Rh4As4SeS3 (Cm)

Rh4As4SeS3 was modelled from RhAsS (Pmn21) by replacing 25% of the S by Se in an ordered pattern.

r2SCAN: meta-GGA DFT (our DFT code), gave the structure
HSE06: hybrid DFT (VASP), at the r2SCAN geometry
PBEsol: plane-wave DFT (our DFT code), relaxed for itself

Computing times, on virtual CPUs of a shared AMD EPYC server
Method | k-points | One run
r2SCAN (our DFT code) | 5×5×5 | 2.2 min on 1 CPU
PBEsol (our DFT code) | 5×5×5 | 73 s on 1 CPU
r2SCAN (our DFT code, second run) | 5×5×5 | 88 s on 2 CPUs
PBEsol0 (VASP) | 3×3×3 | not given
HSE06 (VASP) | 3×3×3 | not given
One run is the wall time to compute the 12-atom cell from scratch, at fixed geometry with those k-points, plus any analysis of its bands, orbitals and charges, which differs between methods.

The formation energy's elemental references include the S8 molecule.

Property | Method and value
Band gap (eV) | r2SCAN gives 0.16, HSE06 gives 0.68, PBEsol gives 0.00
Formation energy (eV/atom) | r2SCAN gives −0.699, PBEsol gives −0.646
Volume per atom (Å³) | r2SCAN gives 17.20, PBEsol gives 16.81
Bulk modulus (GPa) | PBEsol gives 155
Shear modulus (GPa) | PBEsol gives 83
Debye temperature from elasticity (K) | PBEsol gives 436

The r2SCAN gap is so narrow that the bands may be crossed or inverted.

At 0 K, r2SCAN finds no imaginary vibration at the zone centre. Its r2SCAN energy of mixing from RhAsS and RhAsSe in the Pmn21 structure is +8 meV/atom.

The crystal is monoclinic (Cm). Its primitive cell in extended XYZ format, in Å:
12
Lattice="-3.6834 4.7829 0.0201 -3.6834 -4.7829 -0.0201 3.6834 0.025 5.8583" pbc="T T T"
Se 0 0.29 3.643
S -3.683 0.3 3.624
S -1.841 -0.289 0.695
S -5.526 -0.289 0.695
As -3.683 -2.58 2.157
As -3.683 2.175 2.258
As -1.85 -2.139 5.156
As -1.834 2.644 5.176
Rh 0 -3.572 5.829
Rh -3.683 1.202 0.055
Rh -1.862 -1.188 2.915
Rh -1.821 3.595 2.935